Relaxed structures: GeO2

Biaxial strain was applied to GeO2 in the (001) plane. Positive strain is tensile. The atoms and the rest of the lattice relaxed, so that the only stress is the imposed one.

GeO2 (P41212), -1% biaxial strain in the (001) plane, relaxed in PBE (GPAW):
{"group": "P4_12_12", "cell": {"a": 5.027, "c": 7.352}, "sites": [["Ge", "4a", 0.177, 0.823, 0.25], ["O", "8b", 0.1688, 0.2262, 0.7924]]}

GeO2 (P41212), +1% biaxial strain in the (001) plane, relaxed in PBE (GPAW):
{"group": "P4_12_12", "cell": {"a": 5.129, "c": 7.275}, "sites": [["Ge", "4a", 0.1812, 0.8188, 0.25], ["O", "8b", 0.1582, 0.2269, 0.7932]]}

GeO2 (P41212), +2% biaxial strain in the (001) plane, relaxed in PBE (GPAW):
{"group": "P4_12_12", "cell": {"a": 5.18, "c": 7.237}, "sites": [["Ge", "4a", 0.1833, 0.8167, 0.25], ["O", "8b", 0.1529, 0.2275, 0.7936]]}

GeO2 (P41212), +2% biaxial strain in the (001) plane, other dimensions held, relaxed in PBE (GPAW):
{"group": "P4_12_12", "cell": {"a": 5.18, "c": 7.313}, "sites": [["Ge", "4a", 0.1847, 0.8153, 0.25], ["O", "8b", 0.151, 0.2284, 0.7954]]}
